Relaxed structures: Pb2As3O6Br

In Pb2As3O6Br, one Br atom in 4 was replaced by S, Cl or Te. All runs used one cell of 48 atoms, in which the atoms and the lattice relaxed.

S substituting for Br in Pb2As3O6Br (P21/m), 1 in 4, spin-polarized, relaxed in HSE06:
48
Lattice="-8.4364 5.3834 -0.0906 -8.4364 -5.3834 -0.0906 5.1086 0 10.4845" pbc="T T T"
Br -1.927 1.339 0.848
Br -10.363 1.352 0.758
As -5.666 -4.034 1.695
As -5.666 1.343 1.695
As -12.505 -1.346 1.818
As -4.027 -1.346 1.9
Pb -9.015 -1.346 2.21
Pb -9.006 4.038 2.211
O -7.271 -4.024 2.434
O -7.271 1.332 2.434
O -13.423 0.016 2.61
O -4.965 -2.707 2.683
O -4.965 0.016 2.683
O -4.986 2.676 2.701
O -11.196 -1.346 2.951
O -2.74 -1.346 3.068
Pb -11.071 1.341 4.008
O -8.883 -2.757 4.111
O -8.883 0.065 4.111
Pb -2.635 1.351 4.099
O -8.85 2.639 4.124
As -7.668 -4.024 4.22
O -0.414 0.052 4.215
As -7.668 1.333 4.22
As -4.08 -1.346 6.063
O -11.347 -0.056 6.092
As -4.107 4.038 6.113
O -2.881 -2.633 6.162
O -2.881 -0.059 6.162
O -2.91 2.747 6.182
Pb -9.144 -1.346 6.282
Pb -0.683 -1.346 6.293
O -8.993 1.365 7.225
O -0.556 1.327 7.316
O -6.795 -2.668 7.634
O -6.795 -0.024 7.634
O 1.679 -0.015 7.742
O -6.757 2.707 7.651
O -4.478 -1.346 7.851
O -4.462 4.038 7.913
Pb -2.723 -4.047 8.119
Pb -2.723 1.355 8.119
As -7.716 1.352 8.405
As 0.72 1.34 8.496
As -6.065 -1.346 8.615
As -6.077 4.038 8.656
S -10.117 -1.346 9.206
Br -1.382 -1.346 9.543

S substituting for Br in Pb2As3O6Br (P21/m), 1 in 4, spin-polarized, relaxed in PBEsol:
48
Lattice="-8.4087 5.3589 -0.0327 -8.4087 -5.3589 -0.0327 5.0262 0 9.8734" pbc="T T T"
Br -10.345 1.341 0.622
Br -1.937 1.339 0.655
As -5.678 -4 1.534
As -5.678 1.321 1.534
As -12.489 -1.34 1.731
As -3.99 -1.34 1.718
Pb -8.995 -1.34 2.081
Pb -8.935 4.019 2.072
O -7.299 -3.924 2.278
O -7.299 1.244 2.278
O -4.912 -2.702 2.554
O -13.434 0.021 2.552
O -4.912 0.023 2.554
O -5.025 2.659 2.584
O -11.176 -1.34 2.892
O -2.681 -1.34 2.901
Pb -11.078 1.391 3.819
Pb -2.67 1.289 3.851
O -8.841 -2.702 4.033
O -8.841 0.023 4.033
O -0.417 0.048 3.983
O -8.826 2.632 3.951
As -7.626 -4.01 4.107
As -7.626 1.331 4.107
As -4.179 4.019 5.741
As -4.179 -1.34 5.806
O -11.366 -0.048 5.806
O -2.958 2.728 5.839
O -2.973 -2.646 5.888
O -2.973 -0.034 5.888
Pb -9.198 -1.34 6.023
Pb -0.778 -1.34 6.077
O -9.059 1.367 6.838
O -0.651 1.313 6.871
O -6.816 -2.663 7.168
O -6.816 -0.017 7.168
O 1.587 -0.023 7.247
O -6.822 2.703 7.214
O -4.514 -1.34 7.62
O -4.499 4.019 7.566
Pb -2.781 -4.142 7.825
Pb -2.781 1.463 7.825
As -7.754 1.321 8.019
As 0.654 1.359 8.051
As -6.18 -1.34 8.257
As -6.148 4.019 8.269
S -9.684 -1.34 8.718
Br -1.414 -1.34 9.242

S substituting for Br in Pb2As3O6Br (P21/m), 1 in 4, spin-polarized, relaxed in r2SCAN:
48
Lattice="-8.3741 5.3695 -0.0692 -8.3741 -5.3695 -0.0692 5.047 0 10.2364" pbc="T T T"
Br -10.219 1.337 0.68
Br -1.845 1.347 0.749
As -5.632 -4.014 1.638
As -5.632 1.33 1.638
As -12.389 -1.342 1.787
As -3.942 -1.342 1.808
Pb -8.893 -1.342 2.182
Pb -8.846 4.027 2.195
O -7.222 -3.95 2.418
O -7.222 1.265 2.418
O -4.874 -2.7 2.62
O -13.334 0.018 2.588
O -4.874 0.015 2.62
O -4.96 2.667 2.657
O -11.091 -1.342 2.944
O -2.65 -1.342 2.988
Pb -11.015 1.382 3.935
Pb -2.641 1.303 4.004
O -8.758 2.629 4.084
As -7.563 -4.02 4.229
O -8.767 -2.72 4.155
O -8.767 0.035 4.155
O -0.384 0.055 4.153
As -7.563 1.336 4.229
As -4.146 -1.342 5.944
O -11.32 -0.053 5.925
As -4.155 4.027 5.899
O -2.946 -2.639 6.027
O -2.946 -0.045 6.027
O -2.946 2.738 5.994
Pb -9.123 -1.342 6.144
Pb -0.75 -1.342 6.252
O -0.635 1.314 7.128
O -9.009 1.371 7.059
O -6.782 -2.669 7.422
O -6.782 -0.016 7.422
O -6.778 2.702 7.445
O 1.596 -0.018 7.514
O -4.486 -1.342 7.746
O -4.486 4.027 7.709
Pb -2.799 -4.139 7.994
Pb -2.799 1.454 7.994
As -7.719 1.335 8.235
As 0.656 1.35 8.305
As -6.105 -1.342 8.459
As -6.094 4.027 8.464
S -9.753 -1.342 8.901
Br -1.439 -1.342 9.468

S substituting for Br in Pb2As3O6Br (P21/m), 1 in 4, spin-polarized, relaxed in r2SCAN+rVV10:
48
Lattice="-8.2112 5.3592 0.1002 -8.2112 -5.3592 0.1002 4.7409 0 9.9516" pbc="T T T"
Br -1.838 1.334 0.705
Br -10.049 1.346 0.805
As -5.636 -4.002 1.633
As -5.636 1.322 1.633
As -3.926 -1.34 1.817
As -12.249 -1.34 1.9
Pb -8.708 -1.34 2.301
Pb -8.658 4.019 2.314
O -7.186 -3.971 2.474
O -7.186 1.291 2.474
O -4.864 -2.697 2.626
O -4.864 0.017 2.626
O -4.932 2.665 2.634
O -13.143 0.014 2.735
O -10.914 -1.34 3.009
O -2.641 -1.34 2.992
Pb -2.654 1.335 3.924
Pb -10.865 1.345 4.024
O -0.379 0.044 4.132
O -8.642 -2.721 4.235
O -8.642 0.041 4.235
O -8.591 2.636 4.233
As -7.427 -3.992 4.309
As -7.427 1.313 4.309
As -4.245 -1.34 5.843
O -3.055 -2.638 5.914
O -3.055 -0.042 5.914
O -3.079 2.723 5.923
As -4.269 4.019 5.884
O -11.29 -0.043 6.023
Pb -0.807 -1.34 6.131
Pb -9.034 -1.34 6.285
O -0.783 1.32 7.037
O -8.994 1.36 7.137
O 1.445 -0.016 7.444
O -6.792 -2.659 7.524
O -6.792 -0.02 7.524
O -6.766 2.696 7.545
O -4.491 -1.34 7.675
O -4.47 4.019 7.729
Pb -2.952 -4.044 7.871
Pb -2.952 1.364 7.871
As 0.489 1.34 8.229
As -7.722 1.34 8.329
As -6.039 -1.34 8.516
As -6.047 4.019 8.553
S -9.98 -1.34 9.322
Br -1.62 -1.34 9.344

Cl substituting for Br in Pb2As3O6Br (P21/m), 1 in 4, relaxed in HSE06:
48
Lattice="-8.4578 5.3774 -0.1291 -8.4578 -5.3774 -0.1291 5.1688 0 10.4969" pbc="T T T"
Br -10.356 1.347 0.722
Br -1.899 1.341 0.851
As -5.634 -4.035 1.68
As -5.634 1.346 1.68
As -12.478 -1.344 1.773
As -4.007 -1.344 1.894
Pb -9.003 -1.344 2.159
Pb -9.006 4.033 2.171
O -7.246 -4.034 2.405
O -7.246 1.345 2.405
O -13.407 0.017 2.559
O -4.945 -2.705 2.675
O -4.945 0.016 2.675
O -4.949 2.672 2.689
O -11.18 -1.344 2.925
O -2.718 -1.344 3.061
Pb -11.071 1.342 3.959
O -8.862 -2.75 4.071
O -8.862 0.062 4.071
Pb -2.613 1.347 4.088
O -8.853 2.636 4.083
As -7.658 -4.031 4.186
O -0.396 0.053 4.212
As -7.658 1.342 4.186
O -11.356 -0.056 6.033
As -4.086 -1.344 6.072
As -4.098 4.033 6.056
O -2.888 -2.635 6.178
Pb -9.126 -1.344 6.187
O -2.888 -0.054 6.178
O -2.899 2.745 6.162
Pb -0.678 -1.344 6.304
O -9.023 1.337 7.177
O -0.566 1.351 7.306
O -6.797 -2.67 7.563
O -6.797 -0.019 7.563
O -6.804 2.705 7.566
O 1.654 -0.016 7.695
O -4.505 4.033 7.838
O -4.496 -1.344 7.851
Pb -2.732 -4.061 8.09
Pb -2.732 1.373 8.09
As -7.734 1.34 8.344
As 0.724 1.348 8.473
As -6.11 -1.344 8.571
As -6.116 4.033 8.569
Cl -9.859 -1.344 9.156
Br -1.382 -1.344 9.524

Cl substituting for Br in Pb2As3O6Br (P21/m), 1 in 4, relaxed in PBEsol:
48
Lattice="-8.3831 5.3661 -0.0198 -8.3831 -5.3661 -0.0198 4.9926 0 9.963" pbc="T T T"
Br -10.349 1.347 0.663
Br -1.966 1.336 0.683
As -5.646 -4.021 1.55
As -5.646 1.338 1.55
As -12.421 -1.342 1.757
As -4.005 -1.342 1.775
Pb -8.939 -1.342 2.104
Pb -8.928 4.025 2.112
O -7.279 -4.009 2.272
O -7.279 1.326 2.272
O -4.943 -2.705 2.594
O -13.352 0.02 2.583
O -4.943 0.022 2.594
O -4.969 2.663 2.603
O -11.11 -1.342 2.925
O -2.705 -1.342 2.961
Pb -11.035 1.342 3.854
Pb -2.652 1.341 3.874
O -8.811 -2.725 4.008
O -8.811 0.042 4.008
O -0.414 0.039 4.031
O -8.797 2.644 4.011
As -7.597 -4.017 4.102
As -7.597 1.334 4.102
As -4.176 -1.342 5.845
As -4.189 4.025 5.827
O -2.97 -2.646 5.933
O -11.364 -0.041 5.896
O -2.97 -0.037 5.933
O -2.981 2.724 5.915
Pb -9.119 -1.342 6.083
Pb -0.74 -1.342 6.086
O -9.055 1.334 6.96
O -0.672 1.349 6.979
O -6.816 -2.66 7.326
O -6.816 -0.023 7.326
O 1.559 -0.021 7.342
O -6.824 2.704 7.323
O -4.492 -1.342 7.671
O -4.5 4.025 7.656
Pb -2.826 -4.053 7.831
Pb -2.826 1.369 7.831
As -7.754 1.338 8.143
As 0.629 1.345 8.163
As -6.13 -1.342 8.382
As -6.136 4.025 8.376
Cl -9.787 -1.342 9.078
Br -1.417 -1.342 9.271

Cl substituting for Br in Pb2As3O6Br (P21/m), 1 in 4, relaxed in r2SCAN:
48
Lattice="-8.3543 5.3736 -0.0475 -8.3543 -5.3736 -0.0475 5.0077 0 10.2719" pbc="T T T"
Br -10.232 1.345 0.72
Br -1.877 1.342 0.767
As -5.621 -4.03 1.645
As -5.621 1.343 1.645
As -12.35 -1.343 1.812
As -3.969 -1.343 1.85
Pb -8.861 -1.343 2.201
Pb -8.854 4.03 2.209
O -7.22 -4.019 2.41
O -7.22 1.332 2.41
O -4.911 -2.703 2.649
O -13.283 0.016 2.618
O -4.911 0.016 2.649
O -4.929 2.67 2.665
O -11.051 -1.343 2.973
O -2.68 -1.343 3.027
Pb -10.988 1.343 3.965
Pb -2.634 1.344 4.013
O -8.758 -2.739 4.126
O -8.758 0.053 4.126
O -8.744 2.641 4.129
As -7.552 -4.025 4.222
O -0.39 0.046 4.177
As -7.552 1.338 4.222
As -4.148 -1.343 5.977
O -11.316 -0.049 6.004
As -4.161 4.03 5.962
O -2.95 -2.641 6.068
O -2.95 -0.046 6.068
O -2.961 2.736 6.051
Pb -9.064 -1.343 6.198
Pb -0.715 -1.343 6.232
O -9.009 1.337 7.143
O -0.655 1.35 7.191
O -6.779 -2.669 7.521
O -6.779 -0.018 7.521
O -6.786 2.703 7.523
O 1.568 -0.016 7.571
O -4.478 -1.343 7.787
O -4.486 4.03 7.775
Pb -2.83 -4.059 7.989
Pb -2.83 1.372 7.989
As -7.721 1.339 8.32
As 0.633 1.348 8.368
As -6.082 -1.343 8.541
As -6.087 4.03 8.539
Cl -9.808 -1.343 9.213
Br -1.462 -1.343 9.467

Cl substituting for Br in Pb2As3O6Br (P21/m), 1 in 4, relaxed in r2SCAN+rVV10:
48
Lattice="-8.2179 5.3518 0.0557 -8.2179 -5.3518 0.0557 4.8002 0 10.0152" pbc="T T T"
Br -1.828 1.336 0.708
Br -10.046 1.339 0.763
As -5.578 -4.01 1.629
As -5.578 1.335 1.629
As -3.893 -1.338 1.811
As -12.15 -1.338 1.875
Pb -8.659 -1.338 2.285
Pb -8.638 4.014 2.286
O -7.139 -3.99 2.457
O -7.139 1.314 2.457
O -4.831 -2.693 2.623
O -4.831 0.017 2.623
O -4.864 2.661 2.638
O -13.082 0.015 2.694
O -10.855 -1.338 3.038
O -2.606 -1.338 2.988
Pb -2.623 1.338 3.93
Pb -10.841 1.338 3.985
O -8.587 -2.718 4.217
O -8.587 0.042 4.217
O -0.35 0.039 4.153
O -8.568 2.637 4.209
As -7.387 -4.005 4.289
As -7.387 1.329 4.289
As -4.262 4.014 5.846
O -3.058 -2.638 5.931
As -4.248 -1.338 5.859
O -3.058 -0.038 5.931
O -3.071 2.717 5.917
O -11.289 -0.041 5.973
Pb -9.017 -1.338 6.229
Pb -0.798 -1.338 6.153
O -9.011 1.331 7.129
O -0.793 1.344 7.073
O 1.424 -0.015 7.437
O -6.787 -2.658 7.494
O -6.787 -0.017 7.494
O -6.794 2.691 7.493
O -4.495 -1.338 7.689
O -4.5 4.014 7.679
Pb -2.972 -4.039 7.856
Pb -2.972 1.364 7.856
As 0.492 1.342 8.25
As -7.726 1.334 8.305
As -6.063 -1.338 8.504
As -6.068 4.014 8.499
Cl -9.772 -1.338 9.276
Br -1.583 -1.338 9.37

Te substituting for Br in Pb2As3O6Br (P21/m), 1 in 4, spin-polarized, relaxed in HSE06:
48
Lattice="-8.4247 5.3924 -0.0959 -8.4247 -5.3924 -0.0959 5.1102 0 10.5578" pbc="T T T"
Br -10.346 1.347 0.787
Br -1.922 1.349 0.883
As -5.643 -4.034 1.725
As -5.643 1.338 1.725
As -12.483 -1.348 1.838
As -4.025 -1.348 1.958
Pb -8.994 -1.348 2.226
Pb -8.982 4.044 2.237
O -7.251 -4.03 2.46
O -7.251 1.334 2.46
O -13.388 0.019 2.632
O -4.953 -2.714 2.743
O -4.953 0.017 2.743
O -4.964 2.677 2.728
O -11.168 -1.348 2.971
O -2.735 -1.348 3.121
Pb -11.054 1.345 4.021
O -8.849 -2.752 4.147
O -8.849 0.056 4.147
Pb -2.629 1.351 4.117
As -7.639 -4.03 4.246
O -0.4 0.06 4.248
As -7.639 1.334 4.246
O -8.825 2.636 4.152
As -4.093 -1.348 6.06
O -11.324 -0.057 6.122
O -2.893 -2.633 6.166
O -2.893 -0.063 6.166
O -2.899 2.754 6.218
As -4.097 4.044 6.154
Pb -9.128 -1.348 6.252
Pb -0.668 -1.348 6.309
O -8.99 1.398 7.237
O -0.566 1.298 7.333
O -6.798 -2.68 7.623
O -6.798 -0.017 7.623
O -6.746 2.715 7.672
O 1.679 -0.018 7.768
O -4.493 -1.348 7.851
O -4.451 4.044 7.955
Pb -2.737 -3.997 8.127
Pb -2.737 1.301 8.127
As -7.715 1.355 8.417
As 0.71 1.341 8.513
As -6.088 -1.348 8.607
As -6.073 4.044 8.683
Br -1.407 -1.348 9.563
Te -9.954 -1.348 9.677

Te substituting for Br in Pb2As3O6Br (P21/m), 1 in 4, spin-polarized, relaxed in PBEsol:
48
Lattice="-8.3476 5.3819 -0.0002 -8.3476 -5.3819 -0.0002 4.947 0 9.9826" pbc="T T T"
Br -10.341 1.327 0.689
Br -1.993 1.364 0.69
As -5.638 -4.012 1.569
As -5.638 1.321 1.569
As -12.461 -1.345 1.806
As -4.023 -1.345 1.839
Pb -8.916 -1.345 2.111
Pb -8.902 4.036 2.138
O -7.275 -4.006 2.279
O -7.275 1.315 2.279
O -13.32 0.033 2.64
O -4.972 2.658 2.64
O -4.952 -2.71 2.661
O -4.952 0.019 2.661
O -11.091 -1.345 2.9
O -2.719 -1.345 3.015
Pb -2.656 1.337 3.888
Pb -11.004 1.354 3.887
O -8.796 -2.729 4.028
O -8.796 0.038 4.028
O -0.407 0.043 4.033
O -8.755 2.648 4.033
As -7.571 -4.014 4.114
As -7.571 1.323 4.114
As -4.176 -1.345 5.83
O -2.966 -2.646 5.918
O -11.319 -0.042 5.944
O -2.966 -0.045 5.918
O -2.971 2.733 5.944
As -4.177 4.036 5.896
Pb -9.087 -1.345 6.103
Pb -0.72 -1.345 6.082
O -0.667 1.302 6.964
O -9.014 1.389 6.964
O -6.795 -2.675 7.325
O -6.795 -0.016 7.325
O 1.58 -0.027 7.383
O -6.767 2.717 7.383
O -4.485 -1.345 7.663
O -4.445 4.036 7.736
Pb -2.821 -4.011 7.842
Pb -2.821 1.32 7.842
As -7.731 1.34 8.166
As 0.617 1.351 8.166
As -6.122 -1.345 8.378
As -6.098 4.036 8.445
Br -1.438 -1.345 9.281
Te -9.747 -1.345 9.465

Te substituting for Br in Pb2As3O6Br (P21/m), 1 in 4, spin-polarized, relaxed in r2SCAN:
48
Lattice="-8.3194 5.391 -0.0265 -8.3194 -5.391 -0.0265 4.9617 0 10.3582" pbc="T T T"
Br -10.209 1.341 0.767
Br -1.889 1.355 0.793
As -5.613 -4.032 1.694
As -5.613 1.336 1.694
As -12.338 -1.348 1.868
As -3.984 -1.348 1.928
Pb -8.828 -1.348 2.255
Pb -8.828 4.043 2.281
O -7.211 -4.039 2.461
O -7.211 1.343 2.461
O -4.919 -2.712 2.728
O -13.238 0.02 2.682
O -4.919 0.016 2.728
O -4.919 2.676 2.708
O -11.015 -1.348 2.999
O -2.699 -1.348 3.103
Pb -10.954 1.345 4.024
Pb -2.635 1.35 4.05
O -8.729 -2.744 4.187
O -8.729 0.049 4.187
O -0.388 0.054 4.229
O -8.707 2.641 4.203
As -7.52 -4.03 4.278
As -7.52 1.334 4.278
As -4.149 -1.348 5.973
O -2.949 -2.639 6.065
O -11.275 -0.05 6.085
O -2.949 -0.056 6.065
O -2.955 2.746 6.111
As -4.151 4.043 6.062
Pb -9.046 -1.348 6.258
Pb -0.703 -1.348 6.261
O -0.652 1.298 7.226
O -8.971 1.398 7.199
O -6.772 -2.681 7.582
O -6.772 -0.015 7.582
O -6.727 2.715 7.633
O 1.593 -0.019 7.659
O -4.472 -1.348 7.793
O -4.43 4.043 7.893
Pb -2.837 -4 8.032
Pb -2.837 1.304 8.032
As 0.619 1.344 8.419
As -7.701 1.352 8.393
As -6.057 -1.348 8.58
As -6.043 4.043 8.655
Br -1.486 -1.348 9.522
Te -1.593 4.043 9.682

Te substituting for Br in Pb2As3O6Br (P21/m), 1 in 4, spin-polarized, relaxed in r2SCAN+rVV10:
48
Lattice="-8.184 5.3713 0.0554 -8.184 -5.3713 0.0554 4.7797 0 10.1109" pbc="T T T"
Br -1.85 1.355 0.724
Br -10.034 1.331 0.779
As -5.558 -4.015 1.663
As -5.558 1.329 1.663
As -12.145 -1.343 1.906
As -3.917 -1.343 1.891
Pb -8.623 -1.343 2.295
Pb -8.632 4.029 2.336
O -7.129 -4.03 2.472
O -7.129 1.345 2.472
O -4.854 -2.699 2.7
O -13.03 0.021 2.733
O -4.854 0.013 2.7
O -4.846 2.665 2.677
O -10.814 -1.343 3.024
O -2.639 -1.343 3.07
Pb -10.801 1.341 4.022
Pb -2.617 1.344 3.967
O -8.559 -2.727 4.23
O -8.559 0.041 4.23
O -0.353 0.046 4.201
As -7.358 -4.015 4.309
As -7.358 1.329 4.309
O -8.537 2.639 4.256
O -3.031 -2.638 5.94
As -4.225 -1.343 5.865
O -3.031 -0.048 5.94
O -11.221 -0.043 6.035
O -3.036 2.729 5.979
As -4.226 4.029 5.95
Pb -0.763 -1.343 6.19
Pb -8.966 -1.343 6.253
O -0.763 1.295 7.097
O -8.947 1.391 7.152
O -6.75 -2.673 7.532
O -6.75 -0.012 7.532
O 1.473 -0.019 7.529
O -6.711 2.705 7.584
O -4.466 -1.343 7.703
O -4.424 4.029 7.798
Pb -2.951 -3.987 7.899
Pb -2.951 1.302 7.899
As 0.499 1.342 8.297
As -7.685 1.344 8.353
As -6.027 -1.343 8.531
As -6.013 4.029 8.604
Br -1.574 -1.343 9.43
Te -1.644 4.029 9.549
